Relaxed structures from a DFT study of B on Al's site in MgAl2O4 (Fd-3m)

They can include metastable forms and reference structures, such as a clean host or a free molecule. Learned potentials proposed many of the starting structures, and made any amorphous part.

A periodic cell (Al23BMg12O48), relaxed in r2SCAN:
84
Lattice="-8.0847 -4.0424 4.0424 -4.0424 4.0424 8.0847 -4.0424 8.0847 -4.0424" pbc="T T T"
Al -4.044 6.142 -2.102
O -5.945 6.196 -1.932
O -4.164 6.147 -0.151
O -9.95 3.955 -0.118
O -5.961 7.978 -0.108
Al -2.012 2.029 -0.011
Al -8.085 4.049 -0.006
Al -6.064 6.072 -0.021
O -3.93 1.921 0.101
O -6.17 4.169 0.121
O -7.962 5.935 0.068
Mg -7.088 0.999 0.998
Mg -11.106 5.03 0.994
Mg -7.08 9.106 1.027
O -3.931 0.125 1.903
O -2.14 1.929 1.901
O -7.979 4.208 1.949
O -6.178 5.97 1.91
O -8.241 7.927 1.93
Al -2.021 0.026 2.019
O -10.257 1.87 1.975
Al -4.046 2.037 2.019
Al -6.068 4.065 2.031
Al -8.071 6.138 1.965
Al -10.029 8.099 1.968
O -5.963 2.148 2.118
O -4.154 3.95 2.12
O -8.14 -0.12 2.166
O -12.241 3.991 2.167
O -10.002 6.166 2.176
Mg -5.041 -0.996 3.03
Mg -9.088 3.008 3.011
Mg -5.053 7.085 3.033
O -8.187 -1.915 3.942
O -10.004 -0.115 3.9
O -4.154 2.146 3.921
O -5.956 3.946 3.934
Al -8.072 -0.007 4.048
Al -6.061 2.027 4.031
Al -12.155 4.02 4.046
Al -4.029 4.052 4.036
Al -10.198 5.961 4.008
O -6.186 0.117 4.124
O -10.211 4.122 4.141
O -8.219 6.311 4.064
O -9.858 7.947 4.061
O -7.973 1.91 4.161
O -12.031 5.954 4.153
O -5.953 8.252 4.195
O -7.919 10.213 4.194
B -8.569 7.601 4.553
Mg -11.11 1.016 5.03
Mg -7.045 5.057 5.071
Mg -11.113 9.127 5.062
O -8.1 8.076 5.773
O -12.004 4.136 5.934
O -3.918 4.165 5.939
O -10.215 5.936 5.933
O -7.923 0.102 5.986
O -6.157 1.912 5.958
Al -8.064 2.018 6.062
Al -10.102 4.022 6.061
Al -12.134 6.061 6.079
O -12.21 7.97 6.143
Al -14.129 8.083 6.065
O -9.979 2.12 6.165
O -8.188 3.938 6.162
O -14.02 6.181 6.163
O -5.933 6.185 6.164
Mg -9.099 -1.01 7.063
Mg -5.031 3.044 7.072
Mg -9.156 7.033 7.134
O -8.177 2.136 7.965
O -9.986 3.934 7.963
O -12.197 6.215 7.975
Al -10.096 2.016 8.08
Al -8.077 4.049 8.08
Al -14.195 6.019 8.067
O -10.201 0.113 8.186
O -11.997 1.913 8.185
O -6.179 4.17 8.184
O -10.19 1.912 9.988
Al -14.064 4.042 10.027
Al -12.097 2.02 10.105

A periodic cell (Al23BMg12O48, charge +2), relaxed in r2SCAN:
84
Lattice="-8.0847 -4.0424 4.0424 -4.0424 4.0424 8.0847 -4.0424 8.0847 -4.0424" pbc="T T T"
Al -4.054 6.148 -2.101
Al -6.055 8.092 -2.009
O -5.926 6.167 -1.924
O -4.123 6.109 -0.172
O -9.927 4.089 -0.13
O -5.93 7.936 -0.092
Al -8.052 4.054 -0.033
Al -6.041 6.032 -0.016
O -3.918 1.931 0.123
Al -2.014 2.01 0.06
O -6.168 4.116 0.097
O -7.94 5.956 0.121
Mg -6.972 9.191 0.921
Mg -7.089 1.024 1.007
Mg -11.123 5.092 1.027
O -10.201 1.781 1.833
O -3.916 0.116 1.928
O -7.987 4.099 1.917
O -6.173 5.881 1.918
O -2.129 1.912 1.954
Al -4.043 2.019 2.037
Al -6.057 3.991 2.03
Al -8.061 5.95 2.003
O -8.226 -0.081 2.147
O -7.943 7.9 2.092
Al -10.083 8.097 2.07
Al -10.096 -0.004 2.241
O -5.958 2.104 2.152
O -4.168 3.925 2.15
O -12.216 3.993 2.193
O -9.934 6.204 2.168
Mg -5.025 -1.018 3.03
Mg -9.095 2.948 3.04
Mg -5.116 7.058 2.977
O -7.24 8.116 3.383
O -8.197 -1.882 3.947
O -4.154 2.148 3.946
O -10.002 -0.103 4.035
O -5.967 3.919 3.95
Al -4.059 4.072 4.047
O -8.241 6.139 4.043
O -9.712 7.958 3.994
Al -8.036 -0.012 4.106
Al -6.041 2.012 4.067
Al -12.128 4.018 4.053
Al -10.143 5.97 4.055
O -6.107 0.088 4.22
O -7.954 1.874 4.194
O -10.22 4.104 4.158
O -12.01 5.97 4.162
O -7.915 10.38 4.223
B -8.293 7.609 4.348
Mg -11.049 9.089 5.019
Mg -11.143 1.03 5.123
Mg -7.04 5.008 5.114
O -7.914 8.034 5.702
O -3.933 4.213 5.938
O -7.915 0.096 6.033
O -6.129 1.884 5.998
O -12.052 4.149 5.962
O -10.23 5.937 5.96
Al -8.069 2.023 6.103
Al -10.101 4.031 6.089
Al -12.139 6.075 6.069
O -12.199 7.986 6.146
O -9.986 2.138 6.191
O -8.186 3.922 6.197
O -14.051 6.246 6.176
O -5.957 6.23 6.168
Mg -9.111 -0.99 7.096
Mg -5.055 3.1 7.056
Mg -9.087 7.044 7.07
O -8.178 2.128 7.996
O -9.992 3.954 7.982
O -12.327 6.146 7.973
Al -10.111 2.058 8.086
Al -8.079 4.047 8.109
Al -14.239 6.325 8.051
O -10.233 0.153 8.185
O -12.062 1.976 8.187
O -6.175 4.181 8.206
O -10.223 1.968 9.979
Al -10.087 0.083 10.071
Al -12.122 2.052 10.104

A periodic cell (Al23BMg12O48, charge +2, atomic moments summing to 1.7 μB), relaxed in r2SCAN:
84
Lattice="-8.0847 -4.0424 4.0424 -4.0424 4.0424 8.0847 -4.0424 8.0847 -4.0424" pbc="T T T"
Al -4.061 6.06 -1.992
Al -6.06 8.083 -2.016
O -5.928 6.155 -1.912
O -9.981 3.979 -0.116
O -4.128 6.128 -0.123
O -5.91 7.953 -0.115
Al -8.081 4.031 -0.014
Al -6.059 6.042 -0.004
O -3.917 1.915 0.128
Al -2.017 2.011 0.053
O -6.187 4.128 0.116
O -7.967 5.937 0.097
Mg -6.999 9.157 0.93
Mg -7.076 1 1.021
Mg -11.1 5.101 1.02
O -8.188 7.888 1.804
O -3.914 0.109 1.926
O -10.233 1.796 1.858
O -2.117 1.905 1.943
O -7.995 4.131 1.926
O -6.186 5.932 1.911
Al -4.041 2.02 2.035
Al -6.068 4.019 2.034
Al -8.067 6.008 1.999
Al -10.064 8.099 2.026
O -8.251 -0.09 2.125
O -5.962 2.119 2.139
O -12.204 3.924 2.117
O -4.173 3.928 2.143
Al -10.12 -0.013 2.207
O -9.959 6.186 2.201
Mg -5.036 -1.015 3.016
Mg -9.102 2.965 3.026
Mg -5.159 7.118 3.029
O -6.876 8.274 3.777
O -8.201 -1.892 3.938
O -4.16 2.149 3.934
O -5.969 3.926 3.943
O -10.008 -0.106 4.017
Al -6.06 2.015 4.041
Al -4.058 4.071 4.037
O -8.155 6.247 4.021
O -9.604 8.051 3.972
Al -8.061 -0.009 4.089
Al -12.112 4.024 4.053
O -11.984 5.971 4.149
Al -10.098 6.002 4.058
O -6.159 0.092 4.157
O -7.976 1.879 4.178
O -10.202 4.122 4.158
O -7.949 10.342 4.23
B -8.161 7.705 4.378
Mg -11.045 9.074 5.024
Mg -11.134 1.024 5.132
Mg -7.052 5.02 5.094
O -7.99 8.088 5.84
O -3.938 4.196 5.941
O -10.213 5.949 5.946
O -7.916 0.097 6.023
O -6.145 1.892 5.959
O -12.041 4.15 5.958
Al -8.073 2.016 6.09
Al -10.099 4.027 6.087
Al -12.133 6.067 6.059
O -9.981 2.135 6.195
O -8.182 3.925 6.193
O -14.053 6.219 6.162
O -5.975 6.219 6.174
O -12.208 7.971 6.156
Mg -5.113 3.116 6.997
Mg -9.104 -0.996 7.091
Mg -9.117 7.029 7.118
O -8.17 2.122 7.993
O -9.985 3.942 7.983
O -12.293 6.121 7.973
Al -14.186 6.15 8.041
Al -10.112 2.041 8.089
Al -8.08 4.039 8.107
O -10.232 0.14 8.186
O -12.064 1.97 8.183
O -6.166 4.164 8.206
O -10.229 1.943 9.987
Al -10.096 0.05 10.079
Al -12.131 2.047 10.096

A periodic cell (Al23BMg12O48, charge +4), relaxed in r2SCAN:
84
Lattice="-8.0847 -4.0424 4.0424 -4.0424 4.0424 8.0847 -4.0424 8.0847 -4.0424" pbc="T T T"
Al -4.069 6.02 -1.985
Al -6.049 8.062 -2.042
O -5.909 6.131 -1.931
O -9.959 4.039 -0.08
O -4.107 6.106 -0.121
O -5.884 7.931 -0.135
Al -8.03 4.087 -0.001
Al -6.05 6.057 0.006
O -3.899 1.916 0.132
Al -2.005 1.992 0.057
O -6.16 4.171 0.144
O -7.951 6 0.161
Mg -6.882 9.233 0.851
Mg -7.041 0.991 1.037
Mg -11.103 5.14 1.043
O -10.254 1.731 1.751
O -3.899 0.098 1.919
O -2.106 1.882 1.949
O -7.987 4.128 1.945
Al -4.032 2.01 2.041
Al -8.068 5.964 2.034
O -6.216 5.972 1.962
O -8.226 -0.093 2.131
O -12.163 3.846 2.059
Al -6.052 4.003 2.063
Al -10.074 -0.059 2.222
O -5.942 2.119 2.151
O -4.163 3.95 2.167
O -9.906 6.256 2.178
O -8.099 8.26 2.169
Mg -4.823 6.881 2.848
Mg -5.03 -0.99 3.037
Mg -9.102 2.931 3.008
O -7.622 8.558 3.476
O -8.194 -1.887 3.943
O -4.15 2.141 3.947
O -7.883 9.972 3.935
O -10.001 -0.119 4.002
O -5.955 3.925 3.966
Al -12.091 4.006 4.011
Al -10.18 5.975 4.036
O -8.179 6.31 4.02
Al -8.047 -0.008 4.084
Al -6.054 2.015 4.055
Al -4.033 4.042 4.068
O -10.191 4.124 4.109
O -12.024 5.939 4.12
O -9.869 7.938 4.07
O -6.127 0.098 4.211
O -7.975 1.874 4.164
B -8.519 7.636 4.486
Mg -11.096 0.979 5.118
Mg -7.059 5.036 5.079
Mg -11.142 9.118 5.064
O -8.025 8.078 5.771
O -11.995 4.17 5.924
O -10.199 5.947 5.926
O -7.958 0.1 6.003
O -6.191 1.893 5.986
O -3.894 4.175 5.978
Al -6.119 0.042 6.088
Al -8.101 2.035 6.074
Al -10.073 4.035 6.076
Al -12.093 6.071 6.062
O -10.009 2.142 6.192
O -8.185 3.935 6.175
O -13.991 6.182 6.225
O -5.957 6.208 6.157
O -12.209 7.979 6.197
Mg -5.128 3.12 6.963
Mg -9.115 -0.988 7.077
Mg -9.138 7.01 7.158
O -8.185 2.134 7.973
O -9.984 3.948 7.973
O -12.218 6.17 8.002
Al -10.08 2.039 8.107
Al -8.08 4.042 8.099
Al -14.036 6.305 8.066
O -10.205 0.114 8.218
O -12.002 1.918 8.239
O -6.15 4.148 8.199
O -10.194 1.945 10.009
Al -10.074 0.067 10.094
Al -12.095 2.031 10.124

A periodic cell (Al23BMg12O48, charge -2), relaxed in r2SCAN:
84
Lattice="-8.0847 -4.0424 4.0424 -4.0424 4.0424 8.0847 -4.0424 8.0847 -4.0424" pbc="T T T"
Al -3.954 6.149 -1.959
Al -6.063 8.101 -1.965
O -5.92 6.229 -1.87
O -9.771 4.099 -0.2
Al -2.023 1.982 -0.022
Al -7.972 4.078 -0.046
O -4.162 6.249 -0.01
O -6.017 8.013 0.017
O -3.94 1.877 0.1
O -6.089 4.186 0.115
O -7.901 5.982 0.137
Al -6.029 6.107 0.055
Mg -11.211 4.758 0.913
Mg -7.099 0.989 1.003
Mg -7.119 9.122 1.172
O -3.937 0.077 1.919
O -2.17 1.901 1.911
O -7.908 4.096 1.858
O -10.082 1.95 2.037
Al -4.049 1.986 2.018
Al -6.032 4.032 2.02
O -6.163 5.946 1.968
O -8.173 -0.161 2.129
O -5.941 2.099 2.127
O -4.135 3.899 2.136
O -10.078 6.04 2.052
Al -8.098 5.96 2.055
O -8.339 7.87 2.107
O -12.322 4.108 2.355
Mg -5.034 -1.089 3.026
Mg -9.029 3.118 3.092
Mg -5.082 7.114 3.091
B -8.722 8.581 3.322
O -8.267 5.837 3.846
O -9.962 7.911 3.77
O -8.203 -1.976 3.914
O -9.989 -0.163 3.945
O -4.156 2.084 3.95
O -5.941 3.889 3.929
Al -8.14 -0.039 3.978
Al -6.073 1.986 4.033
Al -10.055 5.968 4.02
O -6.211 0.043 4.082
O -7.983 1.875 4.137
Al -4.033 4.006 4.055
Al -12.164 4.085 4.149
O -10.261 4.1 4.212
O -11.972 5.998 4.221
O -5.978 8.357 4.195
O -7.653 10.869 4.478
Mg -11.117 0.988 5.017
Mg -10.953 9.117 5.003
Mg -7.067 5.023 5.051
Al -6.234 -0.208 5.89
O -8.04 0.045 5.912
O -6.226 1.851 5.895
O -3.921 4.119 5.942
Al -8.087 1.988 6.047
O -12.002 4.19 6.027
O -10.148 5.952 5.954
Al -6.115 8.129 6.002
Al -10.095 4.034 6.085
Al -12.064 6.109 6.093
O -5.971 6.166 6.148
O -12.102 8.012 6.103
Al -14.081 8.102 6.055
O -7.921 8.363 6.146
O -9.993 2.099 6.175
O -8.187 3.891 6.177
O -13.985 6.231 6.194
Mg -9.024 7.114 7.036
Mg -9.096 -1.091 7.085
Mg -4.946 2.855 7.156
O -8.168 2.083 7.964
O -9.98 3.902 7.982
O -12.128 6.245 7.958
Al -10.101 1.991 8.068
Al -8.06 4.006 8.085
O -10.2 0.081 8.18
O -12.018 1.877 8.177
O -6.174 4.113 8.193
Al -14.089 6.145 8.159
O -10.206 1.901 9.948
Al -12.141 1.986 10.093

A periodic cell (Al23BMg12O48, charge -1, atomic moments summing to 0.6 μB), relaxed in r2SCAN:
84
Lattice="-8.0847 -4.0424 4.0424 -4.0424 4.0424 8.0847 -4.0424 8.0847 -4.0424" pbc="T T T"
Al -4.038 6.103 -2.099
O -5.943 6.193 -1.929
O -9.922 3.974 -0.125
O -4.165 6.148 -0.14
O -5.957 7.973 -0.104
Al -2.028 2.023 -0.009
Al -8.062 4.049 -0.016
Al -6.061 6.064 -0.011
O -3.945 1.916 0.108
O -6.145 4.155 0.118
O -7.942 5.904 0.052
Mg -7.116 0.992 1.002
Mg -11.124 4.992 0.988
Mg -7.076 9.104 1.029
O -8.281 7.886 1.763
O -3.94 0.118 1.919
O -2.147 1.928 1.912
O -7.97 4.192 1.943
O -6.173 5.963 1.916
Al -2.021 0.018 2.028
O -10.24 1.888 1.99
Al -4.054 2.03 2.023
Al -6.069 4.058 2.025
Al -8.083 6.122 1.984
Al -10.043 8.074 1.99
O -5.97 2.14 2.126
O -4.155 3.945 2.132
O -8.157 -0.127 2.184
O -12.253 3.988 2.188
O -10.028 6.134 2.157
Mg -9.091 3.028 3.023
Mg -5.054 7.081 3.035
Mg -5.039 -0.994 3.08
O -10.019 -0.124 3.915
O -4.157 2.149 3.926
O -5.962 3.942 3.939
O -8.207 -1.93 3.95
Al -8.093 -0.008 4.05
Al -6.072 2.017 4.039
Al -12.142 4.026 4.05
Al -4.035 4.051 4.045
Al -10.156 6.004 4.029
O -8.243 6.258 4.012
O -9.906 7.92 4.011
O -6.23 0.122 4.118
O -7.989 1.921 4.173
O -10.214 4.127 4.158
O -12.026 5.947 4.167
O -5.827 8.294 4.217
O -7.878 10.349 4.217
B -8.424 7.743 4.354
Mg -11.118 1.015 5.036
Mg -11.084 9.102 5.045
Mg -7.08 5.07 5.054
O -8.072 8.097 5.78
O -12.006 4.133 5.941
O -3.919 4.167 5.943
O -7.948 0.105 5.982
O -6.166 1.907 5.961
O -10.22 5.923 5.954
Al -8.071 2.017 6.071
Al -10.106 4.025 6.068
Al -12.127 6.063 6.079
O -12.204 7.972 6.131
Al -14.121 8.089 6.071
O -9.987 2.116 6.176
O -8.19 3.934 6.176
O -14.02 6.186 6.165
O -5.946 6.174 6.164
Mg -9.09 -1.022 7.076
Mg -5.042 3.046 7.07
Mg -9.122 7.053 7.08
O -8.181 2.13 7.977
O -9.993 3.928 7.978
O -12.177 6.235 7.969
Al -10.098 2.016 8.092
Al -8.086 4.044 8.094
Al -14.176 6.037 8.079
O -10.202 0.11 8.191
O -11.999 1.909 8.191
O -6.19 4.165 8.192
O -10.193 1.919 9.999
Al -14.113 4.046 10.028
Al -12.11 2.026 10.114

A periodic cell (Al23BMg12O48, charge +1, atomic moments summing to 0.9 μB), relaxed in r2SCAN:
84
Lattice="-8.0847 -4.0424 4.0424 -4.0424 4.0424 8.0847 -4.0424 8.0847 -4.0424" pbc="T T T"
Al -4.044 6.108 -2.046
O -5.935 6.18 -1.933
O -9.97 3.948 -0.103
O -4.162 6.14 -0.136
O -5.951 7.97 -0.121
Al -2.015 2.023 -0.009
Al -8.081 4.054 0.001
Al -6.068 6.067 -0.014
O -3.925 1.913 0.101
O -6.177 4.167 0.121
O -7.971 5.937 0.069
Mg -7.06 0.999 1.01
Mg -11.106 5.063 1.002
Mg -7.065 9.114 1.003
O -3.927 0.117 1.9
O -2.133 1.921 1.899
O -6.191 5.974 1.916
O -8.242 7.94 1.918
Al -2.026 0.018 2.01
O -10.258 1.868 1.964
Al -4.042 2.032 2.019
Al -6.068 4.061 2.033
O -7.987 4.21 1.951
Al -8.076 6.132 1.961
O -8.16 -0.113 2.141
O -5.959 2.15 2.121
O -4.157 3.947 2.125
O -12.235 3.955 2.131
O -9.997 6.174 2.187
Mg -5.043 -0.994 3.022
Mg -9.088 3.006 3.019
Mg -5.045 7.067 3.018
O -8.192 -1.907 3.936
O -10.009 -0.112 3.911
O -4.154 2.146 3.921
O -5.958 3.942 3.934
Al -8.078 -0.003 4.049
Al -6.061 2.024 4.029
Al -12.152 4.013 4.046
Al -4.034 4.049 4.036
Al -10.21 5.956 4.009
O -6.191 0.112 4.114
O -10.218 4.121 4.141
O -12.039 5.947 4.146
O -8.205 6.324 4.065
O -9.855 7.96 4.066
O -7.976 1.905 4.16
O -5.965 8.273 4.204
O -7.89 10.176 4.183
B -8.594 7.581 4.572
Mg -11.11 1.011 5.05
Mg -7.046 5.044 5.076
Mg -11.132 9.124 5.071
O -8.09 8.088 5.773
O -12.01 4.143 5.939
O -3.92 4.16 5.948
O -10.217 5.941 5.927
Al -6.002 0.011 6.001
O -7.924 0.096 5.985
O -6.16 1.898 5.957
Al -8.071 2.014 6.062
Al -10.102 4.018 6.066
Al -12.136 6.06 6.073
Al -14.135 8.086 6.059
O -9.982 2.12 6.17
O -8.192 3.932 6.162
O -14.024 6.176 6.177
O -5.942 6.189 6.161
O -12.218 7.965 6.16
Mg -5.052 3.041 7.043
Mg -9.107 -1.007 7.061
Mg -9.16 7.023 7.148
O -8.18 2.131 7.964
O -9.985 3.933 7.964
O -12.198 6.201 7.988
Al -10.098 2.016 8.082
Al -8.076 4.042 8.08
Al -14.126 6.066 8.082
O -10.207 0.11 8.191
O -12.007 1.916 8.193
O -6.167 4.156 8.181
O -10.197 1.91 9.991
Al -12.102 2.019 10.106
Al -14.083 4.037 10.082

A periodic cell (Al23BMg12O48, charge -1, atomic moments summing to 0.6 μB), relaxed in r2SCAN:
84
Lattice="-8.0847 -4.0424 4.0424 -4.0424 4.0424 8.0847 -4.0424 8.0847 -4.0424" pbc="T T T"
Al -4.002 6.047 -2.04
Al -6.062 8.087 -2.001
O -5.945 6.189 -1.895
O -9.902 3.984 -0.15
O -6.001 7.995 -0.066
Al -2.012 2.026 -0.001
Al -8.047 4.046 -0.037
Al -6.041 6.08 0.008
O -4.171 6.237 -0.039
O -3.938 1.905 0.116
O -6.156 4.175 0.123
O -7.957 5.961 0.096
Mg -7.116 0.994 0.995
Mg -11.139 4.929 0.979
Mg -7.101 9.099 1.092
O -3.939 0.104 1.913
O -2.147 1.906 1.919
O -7.958 4.148 1.916
O -6.19 5.959 1.933
O -10.153 1.969 1.964
Al -4.045 2.012 2.021
Al -6.053 4.043 2.02
Al -8.102 6.001 1.956
O -5.957 2.124 2.134
O -4.149 3.928 2.133
O -10.028 6.119 2.091
O -8.129 -0.133 2.186
O -12.268 3.984 2.216
O -8.254 7.905 2.173
Mg -5.053 -1.029 3.012
Mg -5.045 7.094 3.039
Mg -9.054 3.034 3.062
B -8.433 7.719 3.687
O -8.175 -1.958 3.941
O -4.155 2.126 3.949
O -5.961 3.943 3.939
O -8.25 6.214 3.868
O -9.941 7.905 3.863
O -9.93 -0.133 3.987
Al -8.078 -0.029 4.038
Al -6.056 2.024 4.046
Al -4.031 4.048 4.043
Al -10.161 5.999 4.016
Al -12.154 4.046 4.07
O -6.154 0.096 4.151
O -7.944 1.902 4.172
O -10.201 4.146 4.158
O -12.021 5.962 4.16
O -5.854 8.288 4.235
O -7.876 10.332 4.242
Mg -11.122 0.995 5
Mg -7.079 5.122 5.038
Mg -11.025 9.099 5.016
O -3.917 4.157 5.935
O -10.185 5.961 5.928
Al -6.111 -0.04 6.005
O -7.965 0.097 5.963
O -6.152 1.889 5.964
O -11.994 4.174 5.962
Al -6.082 8.118 6.035
Al -8.071 2.024 6.06
Al -10.097 4.043 6.063
Al -12.109 6.08 6.077
O -12.183 7.994 6.115
Al -14.118 8.086 6.056
O -9.983 2.125 6.16
O -8.178 3.944 6.156
O -14.013 6.189 6.173
O -5.938 6.177 6.178
O -7.882 8.288 6.263
Mg -9.105 -1.028 7.064
Mg -5.033 3.049 7.084
Mg -9.078 7.096 7.073
O -12.156 6.237 7.947
O -8.167 2.126 7.961
O -9.983 3.928 7.966
Al -10.095 2.011 8.072
Al -8.073 4.049 8.086
Al -14.158 6.046 8.116
O -10.203 0.104 8.179
O -12 1.904 8.179
O -6.182 4.158 8.2
O -10.197 1.906 9.97
Al -12.117 2.026 10.105

A periodic cell (Al23BMg12O48, charge -2), relaxed in r2SCAN:
84
Lattice="-8.0847 -4.0424 4.0424 -4.0424 4.0424 8.0847 -4.0424 8.0847 -4.0424" pbc="T T T"
Al -4.001 6.05 -2.008
Al -6.02 8.052 -2.01
Al -2.083 4.045 -1.935
O -5.927 6.174 -1.892
O -9.891 4.031 -0.116
O -4.129 6.195 -0.087
O -5.973 7.942 -0.067
Al -2 1.969 0.014
Al -8.032 4.04 -0.007
Al -6.01 6.016 0.015
O -3.916 1.863 0.113
O -6.138 4.069 0.059
O -7.88 5.945 0.161
Mg -7.107 1 1.008
Mg -11.098 5.009 1.031
Mg -7.01 9.173 0.973
O -3.914 0.063 1.927
O -10.078 1.863 1.921
O -2.113 1.873 1.929
O -7.899 4.058 1.873
O -5.977 5.749 1.878
Al -4.015 1.963 2.023
Al -6.003 3.94 1.975
O -8.222 -0.151 2.109
O -5.929 2.061 2.126
O -4.094 3.845 2.121
O -9.892 6.225 2.072
Al -10.122 8.141 2.129
O -12.238 4.017 2.243
Al -7.945 5.953 2.166
O -8.314 8.846 2.42
B -7.455 7.893 2.948
Mg -5.096 7.023 3.002
Mg -5.019 -1.057 3.101
Mg -9.076 3.089 3.06
O -8.172 -1.945 3.924
O -4.147 2.106 3.919
O -5.92 3.882 3.917
O -10.247 7.876 3.907
O -6.38 8.271 3.867
O -9.957 -0.163 3.985
Al -4.028 4.015 4.033
O -8.286 5.745 3.966
Al -8.072 -0.026 4.052
O -7.993 1.886 4.117
Al -6.074 2.001 4.052
Al -12.145 4.041 4.086
Al -10.066 6.074 4.051
O -6.143 0.114 4.187
O -10.284 4.097 4.185
O -12.056 5.915 4.197
O -7.831 10.484 4.363
Mg -11.132 0.978 5.03
Mg -7.041 4.95 5.105
Mg -11.072 9.095 5.059
O -8.015 0.106 5.922
O -6.304 1.983 5.936
O -3.929 4.139 5.939
O -12.046 4.145 6.006
O -10.234 5.923 5.98
Al -8.136 2.007 6.054
Al -10.134 4.038 6.071
Al -12.123 6.075 6.072
Al -14.114 8.113 6.074
O -10.027 2.108 6.182
O -8.238 3.902 6.204
O -5.959 6.167 6.167
O -14.015 6.253 6.162
O -12.202 7.999 6.176
O -7.892 8.275 6.18
Mg -9.04 7.04 7.004
Mg -9.051 -1.022 7.091
Mg -4.974 2.858 7.052
O -8.22 2.108 7.991
O -10.009 3.915 7.994
O -12.256 6.154 7.963
Al -10.116 2.019 8.091
Al -8.074 4.001 8.094
Al -14.187 6.153 8.104
O -10.207 0.111 8.192
O -12.031 1.898 8.191
O -6.159 4.107 8.177
O -10.215 1.924 10.001
Al -12.135 1.993 10.104
